Relaxed structures: Hf2TiNi4Si4

One point defect at a time was put into Hf2TiNi4Si4: Ni vacancy; Hf vacancy. The perfect cell has 33 atoms. Its lattice was held, and the atoms relaxed.

A neutral Ni vacancy in Hf2TiNi4Si4 (Immm), 33-atom cell, relaxed in r2SCAN:
32
Lattice="-1.9084 3.1336 6.2339 1.9084 -3.1336 6.2339 7.6337 6.2673 0" pbc="T T T"
Ni 0.001 1.239 2.206
Ni 7.619 4.975 2.239
Si 1.905 -0.013 2.625
Si 5.684 6.332 2.604
Si 3.81 3.139 3.591
Ni 1.904 1.88 4.031
Ni 1.918 4.402 3.996
Ni 5.717 4.403 4.005
Ni 5.705 1.902 4.055
Hf 3.823 6.335 4.625
Hf 3.826 0.015 4.653
Hf 7.616 6.25 4.656
Si 1.919 -1.261 6.228
Si 1.895 1.238 6.248
Ti 0.002 3.12 6.242
Ti 3.791 3.141 6.2
Ti 7.66 3.126 6.222
Si 1.911 5.028 6.207
Si 5.72 1.279 6.263
Si 5.713 4.963 6.251
Si 5.742 7.497 6.265
Hf 3.816 -0.003 7.805
Hf 3.83 6.223 7.811
Hf 7.621 6.204 7.827
Ni 1.914 1.876 8.45
Ni 5.736 1.929 8.448
Ni 1.912 4.382 8.422
Si 3.864 3.199 8.826
Si 1.918 0.01 9.856
Si 5.722 6.206 9.852
Ni -0.007 1.246 10.267
Ni 7.659 5.029 10.302

A neutral Ni vacancy in Hf2TiNi4Si4 (Immm), 33-atom cell, relaxed in PBEsol:
32
Lattice="-1.9022 3.1185 6.2167 1.9022 -3.1185 6.2167 7.609 6.2371 0" pbc="T T T"
Ni 0.003 1.237 2.203
Ni 7.587 4.957 2.234
Si 1.897 -0.014 2.621
Si 5.656 6.318 2.592
Si 3.797 3.13 3.576
Ni 1.898 1.874 4.022
Ni 1.912 4.389 3.979
Ni 5.703 4.386 3.998
Ni 5.683 1.897 4.051
Hf 3.814 0.013 4.643
Hf 3.814 6.293 4.626
Hf 7.587 6.216 4.652
Si 1.913 -1.263 6.211
Si 1.886 1.239 6.228
Si 5.703 1.278 6.244
Ti 0.001 3.103 6.226
Ti 3.77 3.119 6.179
Ti 7.645 3.099 6.2
Si 1.901 4.995 6.189
Si 5.699 4.906 6.26
Si 5.725 7.461 6.254
Hf 3.803 -0.001 7.776
Hf 3.817 6.19 7.782
Hf 7.599 6.173 7.8
Ni 1.914 1.875 8.422
Ni 5.717 1.926 8.419
Ni 1.901 4.363 8.397
Si 3.865 3.207 8.796
Si 1.913 0.016 9.828
Si 5.703 6.159 9.808
Ni -0.013 1.238 10.237
Ni 7.637 5.006 10.285

A neutral Ni vacancy in Hf2TiNi4Si4 (Immm), 33-atom cell, relaxed in r2SCAN+rVV10:
32
Lattice="-1.9041 3.1248 6.2212 1.9041 -3.1248 6.2212 7.6166 6.2495 0" pbc="T T T"
Ni 0.001 1.237 2.203
Ni 7.6 4.962 2.235
Si 1.9 -0.013 2.619
Si 5.669 6.318 2.596
Si 3.801 3.131 3.584
Ni 1.9 1.875 4.023
Ni 5.691 1.897 4.048
Ni 1.914 4.391 3.987
Ni 5.705 4.392 3.998
Hf 3.817 0.015 4.643
Hf 7.598 6.232 4.647
Hf 3.815 6.314 4.618
Si 1.915 -1.259 6.215
Si 1.89 1.236 6.235
Si 5.707 1.276 6.25
Ti 0.001 3.111 6.23
Ti 3.781 3.131 6.187
Ti 7.645 3.115 6.208
Si 5.701 4.943 6.245
Si 1.906 5.012 6.194
Si 5.729 7.476 6.254
Hf 3.807 -0.003 7.789
Hf 3.821 6.205 7.795
Hf 7.605 6.186 7.811
Ni 1.911 1.872 8.432
Ni 5.723 1.925 8.43
Ni 1.906 4.37 8.404
Si 3.859 3.196 8.805
Si 1.914 0.011 9.837
Si 5.709 6.184 9.829
Ni -0.008 1.242 10.246
Ni 7.643 5.015 10.283

A neutral Hf vacancy in Hf2TiNi4Si4 (Immm), 33-atom cell, relaxed in r2SCAN:
32
Lattice="-1.9084 3.1336 6.2339 1.9084 -3.1336 6.2339 7.6337 6.2673 0" pbc="T T T"
Ni 0.001 1.249 2.189
Ni 7.633 5.019 2.189
Si 1.842 0.015 2.727
Si 5.792 6.252 2.727
Si 3.817 3.134 3.607
Ni 1.913 1.913 4.031
Ni 5.73 1.87 4.025
Ni 1.903 4.397 4.025
Ni 5.72 4.355 4.031
Hf 3.815 0.018 4.665
Hf 3.818 6.249 4.665
Si 1.852 -1.227 6.197
Si 1.842 1.255 6.201
Si 5.741 1.262 6.247
Ti -0.036 3.149 6.241
Ti 3.817 3.134 6.236
Ti 7.669 3.118 6.241
Si 1.893 5.005 6.247
Si 5.792 5.012 6.201
Si 5.781 7.495 6.197
Hf 0 0 7.787
Hf 3.787 0.027 7.798
Hf 3.847 6.24 7.798
Ni 1.88 1.91 8.443
Ni 5.754 4.357 8.443
Ni 5.751 1.878 8.454
Ni 1.882 4.389 8.454
Si 3.817 3.134 8.847
Si 1.89 0.008 9.815
Si 5.744 6.26 9.815
Ni 0.012 1.253 10.253
Ni 7.621 5.015 10.253

A neutral Hf vacancy in Hf2TiNi4Si4 (Immm), 33-atom cell, relaxed in PBEsol:
32
Lattice="-1.9022 3.1185 6.2167 1.9022 -3.1185 6.2167 7.609 6.2371 0" pbc="T T T"
Ni 0 1.245 2.181
Ni 7.608 4.992 2.181
Si 1.836 0.016 2.721
Si 5.773 6.221 2.721
Si 3.804 3.119 3.593
Ni 1.904 1.904 4.019
Ni 5.712 1.861 4.016
Ni 5.705 4.333 4.019
Ni 1.897 4.376 4.016
Hf 3.801 0.019 4.661
Hf 3.808 6.218 4.661
Si 1.837 -1.224 6.178
Si 1.827 1.26 6.183
Si 5.722 1.263 6.23
Ti -0.04 3.147 6.23
Ti 3.804 3.119 6.215
Ti 7.649 3.09 6.23
Si 1.887 4.974 6.23
Si 5.782 4.977 6.183
Si 5.772 7.461 6.178
Hf 0 0 7.766
Hf 3.771 0.03 7.767
Hf 3.838 6.207 7.767
Ni 1.872 1.903 8.419
Ni 5.734 1.869 8.429
Ni 5.737 4.334 8.419
Ni 1.875 4.368 8.429
Si 3.804 3.119 8.823
Si 1.885 0.009 9.791
Si 5.724 6.228 9.791
Ni 0.009 1.246 10.227
Ni 7.6 4.991 10.227

A neutral Hf vacancy in Hf2TiNi4Si4 (Immm), 33-atom cell, relaxed in r2SCAN+rVV10:
32
Lattice="-1.9041 3.1248 6.2212 1.9041 -3.1248 6.2212 7.6166 6.2495 0" pbc="T T T"
Ni 0.001 1.246 2.185
Ni 7.616 5.003 2.185
Si 1.836 0.015 2.723
Si 5.78 6.234 2.723
Si 3.808 3.125 3.599
Ni 1.908 1.908 4.022
Ni 5.717 1.864 4.016
Ni 5.709 4.342 4.022
Ni 1.899 4.385 4.016
Hf 3.807 0.018 4.656
Hf 3.81 6.231 4.656
Si 1.845 -1.223 6.183
Si 1.834 1.253 6.186
Si 5.728 1.26 6.234
Ti -0.037 3.144 6.231
Ti 3.808 3.125 6.222
Ti 7.654 3.106 6.231
Si 1.888 4.99 6.234
Si 5.783 4.996 6.186
Si 5.772 7.472 6.183
Hf 0 0 7.773
Hf 3.777 0.028 7.781
Hf 3.84 6.221 7.781
Ni 1.875 1.905 8.426
Ni 5.739 1.873 8.436
Ni 5.742 4.344 8.426
Ni 1.877 4.377 8.436
Si 3.808 3.125 8.827
Si 1.886 0.008 9.798
Si 5.731 6.241 9.798
Ni 0.011 1.249 10.233
Ni 7.606 5 10.233
